Relaxed structures: Ca2NiCuSn4

Films of Ca2NiCuSn4 were cut with (010) or (110) faces. Each has the bulk's composition, and bare surfaces. Indices refer to the conventional cell of the ordered crystal (Amm2). The in-plane lattice was held at the bulk's, and all atoms relaxed.

Ca2NiCuSn4 (Amm2), relaxed in PBEsol:
{"group": "Amm2", "cell": {"a": 4.411, "b": 4.363, "c": 19.022}, "sites": [["Ca", "2a", 0, 0, 0.0005], ["Ca", "2b", 0.5, 0, 0.7774], ["Cu", "2b", 0.5, 0, 0.5599], ["Ni", "2a", 0, 0, 0.2097], ["Sn", "2a", 0, 0, 0.339], ["Sn", "2a", 0, 0, 0.6384], ["Sn", "2b", 0.5, 0, 0.141], ["Sn", "2b", 0.5, 0, 0.4289]]}

The (010) surface of Ca2NiCuSn4 (Amm2), 10.9 Å film, relaxed in r2SCAN:
40
Lattice="19.1067 0 0 0 4.431 0 0 0 21.7263" pbc="T T F"
Sn 3.155 0 6.158
Sn 1.42 2.216 6.216
Sn 6.664 2.216 6.234
Sn 16.517 0 6.36
Ni 5.58 0 6.633
Ca 9.115 0 6.564
Cu 18.011 2.216 6.581
Ca 14.01 2.216 6.8
Sn 10.925 2.216 8.05
Ca 0.115 0 8.574
Ni 15.067 0 8.621
Ca 4.185 2.216 8.577
Sn 6.894 0 8.732
Cu 8.446 2.216 8.739
Sn 16.501 2.216 8.662
Sn 12.558 0 8.909
Sn 3.052 0 10.863
Ni 5.504 0 10.863
Ca 9.69 0 10.863
Sn 16.429 0 10.863
Sn 1.359 2.216 10.863
Sn 6.843 2.216 10.863
Ca 13.902 2.216 10.863
Cu 17.961 2.216 10.863
Sn 12.558 0 12.817
Sn 6.894 0 12.994
Cu 8.446 2.216 12.987
Ni 15.067 0 13.105
Ca 4.185 2.216 13.149
Sn 16.501 2.216 13.064
Ca 0.115 0 13.152
Sn 10.925 2.216 13.677
Ca 14.01 2.216 14.926
Ni 5.58 0 15.094
Cu 18.011 2.216 15.145
Ca 9.115 0 15.163
Sn 16.517 0 15.366
Sn 1.42 2.216 15.511
Sn 6.664 2.216 15.492
Sn 3.155 0 15.568

The (010) surface of Ca2NiCuSn4 (Amm2), 10.9 Å film, relaxed in PBEsol:
40
Lattice="19.0219 0 0 0 4.4111 0 0 0 21.7263" pbc="T T F"
Sn 3.141 0 6.242
Sn 1.404 2.206 6.324
Sn 6.68 2.206 6.289
Sn 16.428 0 6.394
Ni 5.564 0 6.646
Ca 9.105 0 6.643
Cu 17.917 2.206 6.601
Ca 13.904 2.206 6.913
Sn 10.878 2.206 8.157
Ca 0.086 0 8.615
Ni 14.992 0 8.638
Ca 4.2 2.206 8.606
Sn 6.859 0 8.743
Cu 8.389 2.206 8.733
Sn 16.432 2.206 8.676
Sn 12.497 0 9.07
Sn 3.042 0 10.863
Ni 5.477 0 10.863
Ca 9.563 0 10.863
Sn 16.382 0 10.863
Sn 1.354 2.206 10.863
Sn 6.807 2.206 10.863
Ca 13.949 2.206 10.863
Cu 17.887 2.206 10.863
Sn 12.497 0 12.657
Sn 6.859 0 12.983
Cu 8.389 2.206 12.994
Ca 0.086 0 13.111
Ni 14.992 0 13.088
Ca 4.2 2.206 13.12
Sn 16.432 2.206 13.051
Sn 10.878 2.206 13.569
Ca 13.904 2.206 14.814
Ni 5.564 0 15.081
Ca 9.105 0 15.083
Cu 17.917 2.206 15.125
Sn 16.428 0 15.332
Sn 1.404 2.206 15.402
Sn 6.68 2.206 15.438
Sn 3.141 0 15.484

The (110) surface of Ca2NiCuSn4 (Amm2), 7.8 Å film, relaxed in r2SCAN:
40
Lattice="19.1067 0 0 0 6.2591 0 0 0 19.2039" pbc="T T F"
Sn 2.885 1.808 6.466
Sn 16.406 4.651 6.545
Sn 11.088 5.078 6.501
Sn 16.444 1.533 6.55
Ca 4.258 4.835 6.649
Ca 9.591 1.706 6.718
Ni 5.271 1.574 6.857
Cu 8.626 4.734 6.856
Sn 12.571 3.053 7.723
Sn 1.396 6.152 7.837
Sn 6.899 3.121 7.942
Sn 6.858 6.248 7.981
Ca 0.089 3.045 8.1
Ni 15.01 3.085 8.131
Cu 18.01 6.206 8.131
Ca 13.756 6.208 8.18
Ca 4.284 1.514 9.602
Cu 8.372 1.514 9.602
Sn 10.951 1.514 9.602
Sn 16.433 1.514 9.602
Sn 3.076 4.643 9.602
Ni 5.606 4.643 9.602
Ca 9.579 4.643 9.602
Sn 16.453 4.643 9.602
Ca 13.756 3.078 11.024
Cu 18.01 3.08 11.073
Ca 0.089 6.242 11.104
Ni 15.01 6.201 11.072
Sn 6.858 3.038 11.223
Sn 6.899 6.165 11.262
Sn 1.396 3.135 11.367
Sn 12.571 6.234 11.481
Ni 5.271 1.453 12.347
Cu 8.626 4.552 12.348
Ca 9.591 1.321 12.486
Ca 4.258 4.451 12.554
Sn 2.885 1.219 12.738
Sn 16.444 1.494 12.654
Sn 11.088 4.208 12.703
Sn 16.406 4.636 12.659

The (110) surface of Ca2NiCuSn4 (Amm2), 7.8 Å film, relaxed in PBEsol:
40
Lattice="19.0219 0 0 0 6.2045 0 0 0 19.2039" pbc="T T F"
Sn 16.344 1.499 6.514
Sn 16.3 4.621 6.511
Sn 11.095 5.19 6.648
Sn 2.798 2.045 6.675
Ca 4.251 4.947 6.7
Ca 9.557 1.772 6.756
Cu 8.632 4.768 6.898
Ni 5.19 1.634 6.951
Sn 12.554 3.002 7.63
Sn 1.367 6.107 7.782
Sn 6.839 0.042 7.999
Sn 6.895 3.143 7.957
Ni 14.966 3.05 8.134
Cu 17.911 6.145 8.114
Ca 0.007 3.047 8.156
Ca 13.747 6.16 8.264
Ca 4.282 1.5 9.602
Cu 8.377 1.5 9.602
Sn 10.954 1.5 9.602
Sn 16.385 1.5 9.602
Sn 3.021 4.603 9.602
Ni 5.56 4.603 9.602
Ca 9.543 4.603 9.602
Sn 16.383 4.603 9.602
Ca 13.747 3.046 10.94
Ca 0.007 6.159 11.048
Cu 17.911 3.06 11.09
Ni 14.966 6.155 11.07
Sn 6.839 2.959 11.205
Sn 6.895 6.063 11.247
Sn 1.367 3.099 11.422
Sn 12.554 6.203 11.574
Ni 5.19 1.367 12.253
Cu 8.632 4.438 12.306
Ca 9.557 1.229 12.448
Sn 2.798 0.956 12.529
Ca 4.251 4.258 12.504
Sn 11.095 4.016 12.555
Sn 16.344 1.502 12.69
Sn 16.3 4.584 12.693
